Relaxed structures: Hf2Pt2S3Se5

Hydrostatic pressure was applied to Hf2Pt2S3Se5. The atoms and the lattice relaxed at each pressure.

Hf2Pt2S3Se5 (P3m1), relaxed in r2SCAN+D3(BJ) (VASP):
{"group": "P3m1", "cell": {"a": 3.67, "c": 23.024}, "sites": [["Hf", "1a", 0, 0, 0.0085], ["Hf", "1a", 0, 0, 0.5019], ["Pt", "1a", 0, 0, 0.2443], ["Pt", "1a", 0, 0, 0.7501], ["S", "1b", "1/3", "2/3", 0.0686], ["S", "1b", "1/3", "2/3", 0.5621], ["S", "1c", "2/3", "1/3", 0.1928], ["Se", "1b", "1/3", "2/3", 0.301], ["Se", "1b", "1/3", "2/3", 0.8078], ["Se", "1c", "2/3", "1/3", 0.432], ["Se", "1c", "2/3", "1/3", 0.6923], ["Se", "1c", "2/3", "1/3", 0.9386]]}

Hf2Pt2S3Se5 (P3m1), at 2 GPa, relaxed in r2SCAN+D3(BJ) (VASP):
{"group": "P3m1", "cell": {"a": 3.648, "c": 22.139}, "sites": [["Hf", "1a", 0, 0, 0.0085], ["Hf", "1a", 0, 0, 0.5019], ["Pt", "1a", 0, 0, 0.2443], ["Pt", "1a", 0, 0, 0.7501], ["S", "1b", "1/3", "2/3", 0.0711], ["S", "1b", "1/3", "2/3", 0.5646], ["S", "1c", "2/3", "1/3", 0.1908], ["Se", "1b", "1/3", "2/3", 0.3034], ["Se", "1b", "1/3", "2/3", 0.8101], ["Se", "1c", "2/3", "1/3", 0.4292], ["Se", "1c", "2/3", "1/3", 0.69], ["Se", "1c", "2/3", "1/3", 0.9358]]}

Hf2Pt2S3Se5 (P3m1), at 2 GPa, relaxed in rev-vdW-DF2 (VASP):
{"group": "P3m1", "cell": {"a": 3.66, "c": 21.878}, "sites": [["Hf", "1a", 0, 0, 0.0086], ["Hf", "1a", 0, 0, 0.5018], ["Pt", "1a", 0, 0, 0.2444], ["Pt", "1a", 0, 0, 0.7502], ["S", "1b", "1/3", "2/3", 0.0725], ["S", "1b", "1/3", "2/3", 0.566], ["S", "1c", "2/3", "1/3", 0.1899], ["Se", "1b", "1/3", "2/3", 0.305], ["Se", "1b", "1/3", "2/3", 0.8117], ["Se", "1c", "2/3", "1/3", 0.4272], ["Se", "1c", "2/3", "1/3", 0.6886], ["Se", "1c", "2/3", "1/3", 0.934]]}

Hf2Pt2S3Se5 (P3m1), at 4 GPa, relaxed in r2SCAN+D3(BJ) (VASP):
{"group": "P3m1", "cell": {"a": 3.629, "c": 21.555}, "sites": [["Hf", "1a", 0, 0, 0.0085], ["Hf", "1a", 0, 0, 0.5019], ["Pt", "1a", 0, 0, 0.2444], ["Pt", "1a", 0, 0, 0.75], ["S", "1b", "1/3", "2/3", 0.0729], ["S", "1b", "1/3", "2/3", 0.5666], ["S", "1c", "2/3", "1/3", 0.1894], ["Se", "1b", "1/3", "2/3", 0.3051], ["Se", "1b", "1/3", "2/3", 0.8117], ["Se", "1c", "2/3", "1/3", 0.4273], ["Se", "1c", "2/3", "1/3", 0.6883], ["Se", "1c", "2/3", "1/3", 0.9339]]}

Hf2Pt2S3Se5 (P3m1), at 4 GPa, relaxed in rev-vdW-DF2 (VASP):
{"group": "P3m1", "cell": {"a": 3.638, "c": 21.358}, "sites": [["Hf", "1a", 0, 0, 0.0086], ["Hf", "1a", 0, 0, 0.5019], ["Pt", "1a", 0, 0, 0.2442], ["Pt", "1a", 0, 0, 0.7504], ["S", "1b", "1/3", "2/3", 0.0741], ["S", "1b", "1/3", "2/3", 0.5681], ["S", "1c", "2/3", "1/3", 0.1883], ["Se", "1b", "1/3", "2/3", 0.3064], ["Se", "1b", "1/3", "2/3", 0.8133], ["Se", "1c", "2/3", "1/3", 0.4255], ["Se", "1c", "2/3", "1/3", 0.6871], ["Se", "1c", "2/3", "1/3", 0.932]]}

Hf2Pt2S3Se5 (P3m1), at 8 GPa, relaxed in r2SCAN+D3(BJ) (VASP):
{"group": "P3m1", "cell": {"a": 3.594, "c": 20.866}, "sites": [["Hf", "1a", 0, 0, 0.0086], ["Hf", "1a", 0, 0, 0.502], ["Pt", "1a", 0, 0, 0.2443], ["Pt", "1a", 0, 0, 0.7501], ["S", "1b", "1/3", "2/3", 0.0752], ["S", "1b", "1/3", "2/3", 0.5689], ["S", "1c", "2/3", "1/3", 0.1875], ["Se", "1b", "1/3", "2/3", 0.3071], ["Se", "1b", "1/3", "2/3", 0.8138], ["Se", "1c", "2/3", "1/3", 0.4249], ["Se", "1c", "2/3", "1/3", 0.6861], ["Se", "1c", "2/3", "1/3", 0.9315]]}

Hf2Pt2S3Se5 (P3m1), at 8 GPa, relaxed in rev-vdW-DF2 (VASP):
{"group": "P3m1", "cell": {"a": 3.597, "c": 20.717}, "sites": [["Hf", "1a", 0, 0, 0.0084], ["Hf", "1a", 0, 0, 0.5022], ["Pt", "1a", 0, 0, 0.2437], ["Pt", "1a", 0, 0, 0.7507], ["S", "1b", "1/3", "2/3", 0.0764], ["S", "1b", "1/3", "2/3", 0.5709], ["S", "1c", "2/3", "1/3", 0.1861], ["Se", "1b", "1/3", "2/3", 0.3082], ["Se", "1b", "1/3", "2/3", 0.8157], ["Se", "1c", "2/3", "1/3", 0.4234], ["Se", "1c", "2/3", "1/3", 0.6851], ["Se", "1c", "2/3", "1/3", 0.9293]]}
